Relaxed structures: La3Ag5Zn6

One point defect at a time was put into La3Ag5Zn6: Zn vacancy (8-fold site); Zn vacancy (6-fold site); C interstitial. The perfect cell has 28 atoms. Its lattice was held, and the atoms relaxed.

La3Ag5Zn6 (C2/m), relaxed in r2SCAN:
{"group": "C2/m", "cell": {"a": 14.197, "b": 9.477, "c": 4.503, "beta": 108.49}, "sites": [["Ag", "2b", 0, 0.5, 0], ["Ag", "8j", 0.1644, 0.1498, 0.6652], ["La", "2a", 0, 0, 0], ["La", "4i", 0.2007, 0.5, 0.7005], ["Zn", "4h", 0, 0.3066, 0.5], ["Zn", "8j", 0.1276, 0.289, 0.1282]]}

La3Ag5Zn6 (C2/m), relaxed in PBEsol:
{"group": "C2/m", "cell": {"a": 14.011, "b": 9.341, "c": 4.476, "beta": 108.63}, "sites": [["Ag", "2b", 0, 0.5, 0], ["Ag", "8j", 0.1639, 0.1494, 0.6646], ["La", "2a", 0, 0, 0], ["La", "4i", 0.2021, 0.5, 0.702], ["Zn", "4h", 0, 0.31, 0.5], ["Zn", "8j", 0.13, 0.2891, 0.1305]]}

A neutral Zn vacancy (8-fold site) in La3Ag5Zn6 (C2/m), 28-atom cell, relaxed in r2SCAN:
27
Lattice="-2.2514 4.7387 6.7322 -2.2514 -4.7387 6.7322 9.0056 0 0" pbc="T T T"
La 8.988 -0.006 0.013
Ag 2.241 -1.431 2.101
Ag 6.776 -1.401 2.245
Ag 2.247 1.417 2.195
Ag 6.761 1.419 2.218
La 4.488 -0.022 3.995
La 0.01 0.029 4.089
Zn 2.242 -2.008 5.043
Zn 6.758 -2.003 5.017
Zn 2.28 2.012 5.016
Zn 6.718 2.021 5.013
Zn 4.503 -1.877 6.732
Zn 0 -1.826 6.732
Ag 2.343 0.007 6.733
Ag 6.662 0.007 6.731
Zn 4.503 1.85 6.732
Zn -2.242 -2.008 8.421
Zn 2.248 -2.003 8.447
Zn -2.28 2.012 8.449
Zn 2.288 2.021 8.452
La -0.01 0.029 9.375
La 4.518 -0.022 9.469
Ag 2.23 -1.401 11.22
Ag 2.245 1.419 11.246
Ag -2.247 1.417 11.27
Ag -2.241 -1.431 11.364
La 0.017 -0.006 13.451

A neutral Zn vacancy (8-fold site) in La3Ag5Zn6 (C2/m), 28-atom cell, relaxed in PBEsol:
27
Lattice="-2.2378 4.6703 6.6383 -2.2378 -4.6703 6.6383 8.9513 0 0" pbc="T T T"
Ag 2.233 -1.407 2.039
Ag 6.731 -1.379 2.199
Ag 2.239 1.389 2.171
Ag 6.712 1.4 2.202
La 4.462 -0.019 3.926
La 0.009 0.031 4.021
Zn 2.229 -1.984 4.868
Zn 6.718 -1.971 4.899
Zn 2.261 1.982 4.946
Zn 6.682 1.985 4.963
La 2.268 -4.632 6.617
Zn 0 -1.784 6.638
Zn 4.476 -1.826 6.638
Ag 2.315 -0.035 6.622
Zn 4.476 1.785 6.638
La 6.683 -4.632 6.66
Ag 6.637 -0.035 6.655
Zn -2.261 1.982 8.331
Zn 2.27 1.985 8.313
Zn -2.229 -1.984 8.408
Zn 2.233 -1.971 8.378
La -0.009 0.031 9.255
La 4.489 -0.019 9.351
Ag 2.221 -1.379 11.077
Ag -2.239 1.389 11.106
Ag 2.239 1.4 11.074
Ag -2.233 -1.407 11.238

A neutral Zn vacancy (6-fold site) in La3Ag5Zn6 (C2/m), 28-atom cell, relaxed in r2SCAN:
27
Lattice="-2.2514 4.7387 6.7322 -2.2514 -4.7387 6.7322 9.0056 0 0" pbc="T T T"
La 0.048 -0.001 0.003
Ag 2.271 -1.405 2.188
Ag 6.734 -1.444 2.203
Ag 6.759 1.421 2.2
Ag 2.26 1.47 2.257
La -0.005 0.028 4.026
La 4.501 0.003 4.052
Zn 2.227 -2.009 4.87
Zn 6.762 -2.02 4.963
Zn 6.735 2.033 4.968
Zn 2.242 2.03 5.234
Zn -0.065 -1.855 6.69
Zn 4.591 -1.837 6.706
Ag -2.226 0.011 6.691
Zn -0.037 1.849 6.723
La 2.251 -4.412 6.833
Ag 2.249 -0.207 6.754
Zn 4.524 1.706 6.793
Zn 2.251 2.017 8.253
Zn -2.244 -1.942 8.457
Zn -2.255 1.953 8.478
La 0.092 -0.058 9.392
La 4.401 -0.103 9.433
Ag -2.214 -1.421 11.228
Ag -2.266 1.386 11.183
Ag 2.253 1.428 11.209
Ag 2.196 -1.364 11.493

A neutral Zn vacancy (6-fold site) in La3Ag5Zn6 (C2/m), 28-atom cell, relaxed in PBEsol:
27
Lattice="-2.2378 4.6703 6.6383 -2.2378 -4.6703 6.6383 8.9513 0 0" pbc="T T T"
Ag 2.249 -1.372 2.14
Ag 6.7 -1.408 2.142
Ag 6.693 1.411 2.165
Ag 2.267 1.457 2.234
La -0.011 0.028 3.936
La 4.481 -0.009 3.968
Zn 2.214 -1.97 4.791
Zn 6.723 -1.989 4.856
Zn 6.7 2.001 4.89
Zn 2.232 1.975 5.093
La -2.197 -4.643 6.642
Zn -0.05 -1.799 6.605
Zn 4.545 -1.778 6.616
Ag -2.21 -0.005 6.6
Zn -0.022 1.768 6.631
La 2.228 -4.377 6.724
Ag 2.231 -0.191 6.678
Zn 4.487 1.637 6.691
Zn 2.235 1.991 8.205
Zn -2.233 -1.916 8.386
Zn -2.238 1.929 8.37
La 0.089 -0.051 9.292
La 4.379 -0.09 9.329
Ag -2.247 1.37 11.037
Ag -2.202 -1.392 11.098
Ag 2.236 1.404 11.06
Ag 2.191 -1.355 11.325

A neutral C interstitial in La3Ag5Zn6 (C2/m), 28-atom cell, relaxed in r2SCAN:
29
Lattice="-2.2514 4.7387 6.7322 -2.2514 -4.7387 6.7322 9.0056 0 0" pbc="T T T"
Ag 2.338 -1.35 2.237
Ag 6.843 1.334 2.258
Ag 2.235 1.491 2.35
Ag 6.718 -1.583 2.482
La 4.569 0.06 4.072
La 0.036 -0.136 4.172
Zn 6.783 2.206 4.832
Zn 2.27 -2.107 4.865
Zn 6.754 -2.017 5.277
Zn 2.285 1.853 5.374
Zn -0.169 2.339 6.577
Zn 4.518 -2.058 6.708
Zn 0.13 -2.001 6.733
Ag -2.178 0.331 6.651
Ag 2.479 -0.29 6.753
Zn 4.558 1.88 6.797
La 6.539 4.633 6.857
Zn -2.168 -1.89 8.005
Zn 2.346 2.024 8.179
Zn 2.31 -2.16 8.547
Zn -2.253 2.02 8.633
La 0.143 0.146 9.105
La 4.589 -0.157 9.521
Ag -1.784 -1.754 10.617
Ag 2.306 1.471 11.063
Ag 2.07 -1.405 11.231
Ag -2.31 1.256 11.295
C -3.182 -0.851 11.966
La -0.238 0.037 13.343

A neutral C interstitial in La3Ag5Zn6 (C2/m), 28-atom cell, relaxed in PBEsol:
29
Lattice="-2.2378 4.6703 6.6383 -2.2378 -4.6703 6.6383 8.9513 0 0" pbc="T T T"
Ag 2.328 -1.328 2.206
Ag 6.811 1.328 2.221
Ag 2.216 1.466 2.336
Ag 6.672 -1.542 2.427
La 4.548 0.051 4.01
La 0.026 -0.134 4.102
Zn 2.243 -2.082 4.786
Zn 6.74 2.18 4.757
Zn 6.727 -2.009 5.165
Zn 2.279 1.832 5.225
Zn -0.154 2.289 6.485
Zn 0.141 -1.969 6.643
Zn 4.484 -1.988 6.604
Ag -2.163 0.315 6.556
Ag 2.436 -0.262 6.656
Zn 4.525 1.835 6.697
La 6.492 4.561 6.782
Zn -2.164 -1.874 7.898
Zn 2.309 1.983 8.097
Zn 2.294 -2.118 8.451
Zn -2.228 1.993 8.542
La 0.13 0.128 9.007
La 4.551 -0.133 9.378
Ag -1.81 -1.723 10.467
Ag 2.292 1.453 10.899
Ag 2.082 -1.374 11.079
Ag -2.284 1.19 11.162
C -3.163 -0.824 11.8
La -0.175 0.033 13.182
